Relaxed structures: KCl

In KCl, a fraction x of the Cl atoms was replaced by Br. Every composition used one cell of 8 atoms with 4 of these sites, and the atoms and the lattice relaxed.

KCl (Cmcm), relaxed in r2SCAN (our DFT code):
{"group": "Cmcm", "cell": {"a": 5.347, "b": 9.255, "c": 6.241}, "sites": [["Cl", "4c", 0, 0.3333, 0.75], ["K", "4c", 0, 0.3333, 0.25]]}

KCl (started in Cmcm), relaxed in PBEsol (our DFT code):
{"group": "P6_3/mmc", "cell": {"a": 5.299, "c": 6.188}, "sites": [["Cl", "2d", "1/3", "2/3", 0.75], ["K", "2c", "1/3", "2/3", 0.25]]}

KCl (Cmcm), relaxed in MS0 (VASP):
{"group": "Cmcm", "cell": {"a": 5.355, "b": 9.268, "c": 6.257}, "sites": [["Cl", "4c", 0, 0.1667, 0.75], ["K", "4c", 0, 0.1667, 0.25]]}

KCl (started in Cmcm), relaxed in r2SCAN+D4 (our DFT code):
{"group": "P6_3/mmc", "cell": {"a": 5.323, "c": 6.223}, "sites": [["Cl", "2c", "1/3", "2/3", 0.25], ["K", "2d", "1/3", "2/3", 0.75]]}

K4BrCl3 (Imm2), relaxed in PBEsol (our DFT code):
{"group": "Imm2", "cell": {"a": 5.362, "b": 12.532, "c": 9.31}, "sites": [["Br", "2a", 0, 0, 0.335], ["Cl", "2b", 0, 0.5, 0.3328], ["Cl", "4d", 0, 0.2495, 0.6663], ["K", "2a", 0, 0, 0.6749], ["K", "2b", 0, 0.5, 0.6584], ["K", "4d", 0, 0.2545, 0.3332]]}

K4BrCl3 (Imm2), relaxed in MS0 (VASP):
{"group": "Imm2", "cell": {"a": 5.413, "b": 12.679, "c": 9.415}, "sites": [["Br", "2a", 0, 0, 0.3352], ["Cl", "2b", 0, 0.5, 0.3328], ["Cl", "4d", 0, 0.2495, 0.6661], ["K", "2a", 0, 0, 0.6749], ["K", "2b", 0, 0.5, 0.6582], ["K", "4d", 0, 0.2546, 0.3333]]}

K2BrCl (P-6m2), relaxed in r2SCAN (our DFT code):
{"group": "P-6m2", "cell": {"a": 5.493, "c": 6.41}, "sites": [["Br", "1f", "2/3", "1/3", 0.5], ["Cl", "1a", 0, 0, 0], ["K", "1b", 0, 0, 0.5], ["K", "1e", "2/3", "1/3", 0]]}

K2BrCl (started in P-6m2), relaxed in PBEsol (our DFT code):
{"group": "Amm2", "cell": {"a": 6.352, "b": 5.444, "c": 9.431}, "sites": [["Br", "2b", 0.5, 0, 0.3334], ["Cl", "2a", 0, 0, 0.6666], ["K", "2a", 0, 0, 0.3333], ["K", "2b", 0.5, 0, 0.6667]]}

K2BrCl (started in P-6m2), relaxed in MS0 (VASP):
{"group": "Amm2", "cell": {"a": 6.429, "b": 5.501, "c": 9.53}, "sites": [["Br", "2b", 0.5, 0, 0.3334], ["Cl", "2a", 0, 0, 0.6666], ["K", "2a", 0, 0, 0.3333], ["K", "2b", 0.5, 0, 0.6667]]}

K2BrCl (P-6m2), relaxed in r2SCAN+D4 (our DFT code):
{"group": "P-6m2", "cell": {"a": 5.468, "c": 6.39}, "sites": [["Br", "1f", "2/3", "1/3", 0.5], ["Cl", "1a", 0, 0, 0], ["K", "1b", 0, 0, 0.5], ["K", "1e", "2/3", "1/3", 0]]}

K4Br3Cl (Imm2), relaxed in PBEsol (our DFT code):
{"group": "Imm2", "cell": {"a": 5.497, "b": 12.837, "c": 9.546}, "sites": [["Br", "2b", 0, 0.5, 0.3343], ["Br", "4d", 0, 0.2504, 0.6663], ["Cl", "2a", 0, 0, 0.3334], ["K", "2a", 0, 0, 0.6586], ["K", "2b", 0, 0.5, 0.6746], ["K", "4d", 0, 0.2451, 0.3333]]}

K4Br3Cl (Imm2), relaxed in MS0 (VASP):
{"group": "Imm2", "cell": {"a": 5.556, "b": 13.0, "c": 9.653}, "sites": [["Br", "2a", 0, 0, 0.1656], ["Br", "4d", 0, 0.2496, 0.8338], ["Cl", "2b", 0, 0.5, 0.1666], ["K", "2a", 0, 0, 0.8253], ["K", "2b", 0, 0.5, 0.8416], ["K", "4d", 0, 0.2549, 0.1667]]}

KBr (Cmcm), relaxed in r2SCAN (our DFT code):
{"group": "Cmcm", "cell": {"a": 5.62, "b": 9.736, "c": 6.557}, "sites": [["Br", "4c", 0, 0.3334, 0.75], ["K", "4c", 0, 0.3333, 0.25]]}

KBr (Cmcm), relaxed in PBEsol (our DFT code):
{"group": "Cmcm", "cell": {"a": 5.569, "b": 9.649, "c": 6.493}, "sites": [["Br", "4c", 0, 0.3334, 0.75], ["K", "4c", 0, 0.3334, 0.25]]}

KBr (started in Cmcm), relaxed in MS0 (VASP):
{"group": "P6_3/mmc", "cell": {"a": 5.633, "c": 6.579}, "sites": [["Br", "2c", "1/3", "2/3", 0.25], ["K", "2d", "1/3", "2/3", 0.75]]}
